Relaxed structures: Cs2TeCl4I2

One point defect at a time was put into Cs2TeCl4I2: Cl vacancy; Te vacancy; I-on-Te antisite. The perfect cell has 36 atoms. Its lattice was held, and the atoms relaxed.

Cs2TeCl4I2 (I4/mmm), relaxed in HSE06:
{"group": "I4/mmm", "cell": {"a": 8.097, "c": 10.817}, "sites": [["Cl", "8h", 0.2223, 0.2223, 0], ["Cs", "4d", 0, 0.5, 0.25], ["I", "4e", 0, 0, 0.2708], ["Te", "2a", 0, 0, 0]]}

Cs2TeCl4I2 (I4/mmm), relaxed in PBEsol:
{"group": "I4/mmm", "cell": {"a": 7.908, "c": 10.305}, "sites": [["Cl", "8h", 0.2281, 0.2281, 0], ["Cs", "4d", 0, 0.5, 0.25], ["I", "4e", 0, 0, 0.2835], ["Te", "2a", 0, 0, 0]]}

A neutral Cl vacancy in Cs2TeCl4I2 (I4/mmm), 36-atom cell, spin-polarized, relaxed in HSE06:
{"group": "Imm2", "cell": {"a": 11.451, "b": 21.635, "c": 11.451}, "sites": [["Cl", "2a", 0, 0, 0.2276], ["Cl", "2b", 0, 0.5, 0.2198], ["Cl", "2b", 0, 0.5, 0.775], ["Cl", "4c", 0.2222, 0, 0.973], ["Cl", "4c", 0.2223, 0.5, 0.9972], ["Cl", "4d", 0, 0.2437, 0.2834], ["Cl", "4d", 0, 0.2534, 0.7282], ["Cl", "8e", 0.2223, 0.2493, 0.5101], ["Cs", "8e", 0.2337, 0.1168, 0.2493], ["Cs", "8e", 0.234, 0.366, 0.2514], ["I", "4d", 0, 0.1124, 0.5232], ["I", "4d", 0, 0.1346, 0.9814], ["I", "4d", 0, 0.3646, 0.9943], ["I", "4d", 0, 0.3836, 0.5041], ["Te", "2a", 0, 0, 0.9741], ["Te", "2b", 0, 0.5, 0.9972], ["Te", "4d", 0, 0.2485, 0.5108]]}

A neutral Cl vacancy in Cs2TeCl4I2 (I4/mmm), 36-atom cell, spin-polarized, relaxed in PBEsol:
{"group": "Imm2", "cell": {"a": 11.183, "b": 20.609, "c": 11.183}, "sites": [["Cl", "2a", 0, 0, 0.2352], ["Cl", "2b", 0, 0.5, 0.2279], ["Cl", "2b", 0, 0.5, 0.7713], ["Cl", "4c", 0.2279, 0.5, 0.0007], ["Cl", "4c", 0.228, 0, 0.9765], ["Cl", "4d", 0, 0.2431, 0.2758], ["Cl", "4d", 0, 0.2532, 0.732], ["Cl", "8e", 0.228, 0.2488, 0.5055], ["Cs", "8e", 0.2366, 0.3676, 0.2512], ["Cs", "8e", 0.2377, 0.1182, 0.2493], ["I", "4d", 0, 0.1055, 0.52], ["I", "4d", 0, 0.1408, 0.9855], ["I", "4d", 0, 0.3583, 0.9965], ["I", "4d", 0, 0.3896, 0.5019], ["Te", "2a", 0, 0, 0.977], ["Te", "2b", 0, 0.5, 0.9997], ["Te", "4d", 0, 0.2479, 0.5075]]}

A neutral Cl vacancy in Cs2TeCl4I2 (I4/mmm), 36-atom cell, spin-polarized, relaxed in r2SCAN:
{"group": "Imm2", "cell": {"a": 11.368, "b": 21.061, "c": 11.368}, "sites": [["Cl", "2a", 0, 0, 0.2314], ["Cl", "2b", 0, 0.5, 0.225], ["Cl", "2b", 0, 0.5, 0.774], ["Cl", "4c", 0.2251, 0.5, 0.0003], ["Cl", "4c", 0.2253, 0, 0.9759], ["Cl", "4d", 0, 0.2434, 0.2787], ["Cl", "4d", 0, 0.2536, 0.7293], ["Cl", "8e", 0.2252, 0.2491, 0.5066], ["Cs", "8e", 0.2361, 0.3673, 0.2514], ["Cs", "8e", 0.2371, 0.118, 0.2493], ["I", "4d", 0, 0.1077, 0.5215], ["I", "4d", 0, 0.1389, 0.9847], ["I", "4d", 0, 0.3602, 0.9961], ["I", "4d", 0, 0.3879, 0.5027], ["Te", "2a", 0, 0, 0.9744], ["Te", "2b", 0, 0.5, 0.9994], ["Te", "4d", 0, 0.2483, 0.5083]]}

A neutral Te vacancy in Cs2TeCl4I2 (I4/mmm), 36-atom cell, spin-polarized, relaxed in HSE06:
{"group": "C2/m", "cell": {"a": 16.194, "b": 16.194, "c": 13.512, "beta": 126.82}, "sites": [["Cl", "8j", 0.1046, 0.1112, 0.9878], ["Cl", "8j", 0.1139, 0.3639, 0.5067], ["Cl", "8j", 0.1187, 0.1412, 0.5128], ["Cl", "8j", 0.1302, 0.3777, 0.0179], ["Cs", "4i", 0.0904, 0, 0.7298], ["Cs", "4i", 0.128, 0.5, 0.7865], ["Cs", "8j", 0.1316, 0.2475, 0.2403], ["I", "4i", 0.1328, 0.5, 0.1672], ["I", "4i", 0.1498, 0, 0.2695], ["I", "8j", 0.1226, 0.2557, 0.7696], ["Te", "2a", 0, 0, 0], ["Te", "4h", 0, 0.2546, 0.5]]}

A neutral Te vacancy in Cs2TeCl4I2 (I4/mmm), 36-atom cell, spin-polarized, relaxed in PBEsol:
{"group": "C2/m", "cell": {"a": 15.815, "b": 15.815, "c": 12.989, "beta": 127.5}, "sites": [["Cl", "8j", 0.1104, 0.1139, 0.993], ["Cl", "8j", 0.1191, 0.3644, 0.5118], ["Cl", "8j", 0.1217, 0.3731, 0.9931], ["Cl", "8j", 0.1236, 0.1354, 0.5198], ["Cs", "4i", 0.092, 0, 0.7326], ["Cs", "4i", 0.1228, 0.5, 0.7689], ["Cs", "8j", 0.1307, 0.2518, 0.2327], ["I", "4i", 0.1328, 0.5, 0.1603], ["I", "4i", 0.1524, 0, 0.2824], ["I", "8j", 0.1242, 0.2554, 0.7828], ["Te", "2a", 0, 0, 0], ["Te", "4h", 0, 0.2515, 0.5]]}

A neutral Te vacancy in Cs2TeCl4I2 (I4/mmm), 36-atom cell, spin-polarized, relaxed in r2SCAN:
{"group": "C2/m", "cell": {"a": 16.077, "b": 16.077, "c": 13.248, "beta": 127.36}, "sites": [["Cl", "8j", 0.1083, 0.1127, 0.9919], ["Cl", "8j", 0.1143, 0.3654, 0.5035], ["Cl", "8j", 0.1191, 0.1396, 0.5112], ["Cl", "8j", 0.1289, 0.3784, 0.0158], ["Cs", "4i", 0.0987, 0, 0.7378], ["Cs", "4i", 0.1244, 0.5, 0.7767], ["Cs", "8j", 0.1285, 0.2487, 0.2408], ["I", "4i", 0.1303, 0.5, 0.1744], ["I", "4i", 0.1505, 0, 0.2787], ["I", "8j", 0.1293, 0.2558, 0.7788], ["Te", "2a", 0, 0, 0], ["Te", "4h", 0, 0.254, 0.5]]}

A neutral I-on-Te antisite in Cs2TeCl4I2 (I4/mmm), 36-atom cell, spin-polarized, relaxed in HSE06:
{"group": "I4/mmm", "cell": {"a": 11.451, "c": 21.635}, "sites": [["Cl", "8i", 0, 0.2179, 0], ["Cl", "8j", 0, 0.2224, 0.5], ["Cl", "16n", 0, 0.2781, 0.2508], ["Cs", "16m", 0.2491, 0.2491, 0.1292], ["I", "2a", 0, 0, 0], ["I", "4e", 0, 0, 0.1523], ["I", "4e", 0, 0, 0.3644], ["I", "8g", 0, 0.5, 0.1143], ["Te", "2b", 0, 0, 0.5], ["Te", "4d", 0, 0.5, 0.25]]}

A neutral I-on-Te antisite in Cs2TeCl4I2 (I4/mmm), 36-atom cell, spin-polarized, relaxed in PBEsol:
{"group": "I4/mmm", "cell": {"a": 11.183, "c": 20.609}, "sites": [["Cl", "8i", 0, 0.2245, 0], ["Cl", "8j", 0, 0.2281, 0.5], ["Cl", "16n", 0, 0.2723, 0.2504], ["Cs", "16m", 0.2495, 0.2495, 0.1288], ["I", "2a", 0, 0, 0], ["I", "4e", 0, 0, 0.1587], ["I", "4e", 0, 0, 0.3569], ["I", "8g", 0, 0.5, 0.1077], ["Te", "2b", 0, 0, 0.5], ["Te", "4d", 0, 0.5, 0.25]]}

A neutral I-on-Te antisite in Cs2TeCl4I2 (I4/mmm), 36-atom cell, spin-polarized, relaxed in r2SCAN:
{"group": "I4/mmm", "cell": {"a": 11.368, "c": 21.061}, "sites": [["Cl", "8i", 0, 0.2217, 0], ["Cl", "8j", 0, 0.2254, 0.5], ["Cl", "16n", 0, 0.2754, 0.2509], ["Cs", "16m", 0.2492, 0.2492, 0.1285], ["I", "2a", 0, 0, 0], ["I", "4e", 0, 0, 0.1563], ["I", "4e", 0, 0, 0.3598], ["I", "8g", 0, 0.5, 0.1096], ["Te", "2b", 0, 0, 0.5], ["Te", "4d", 0, 0.5, 0.25]]}
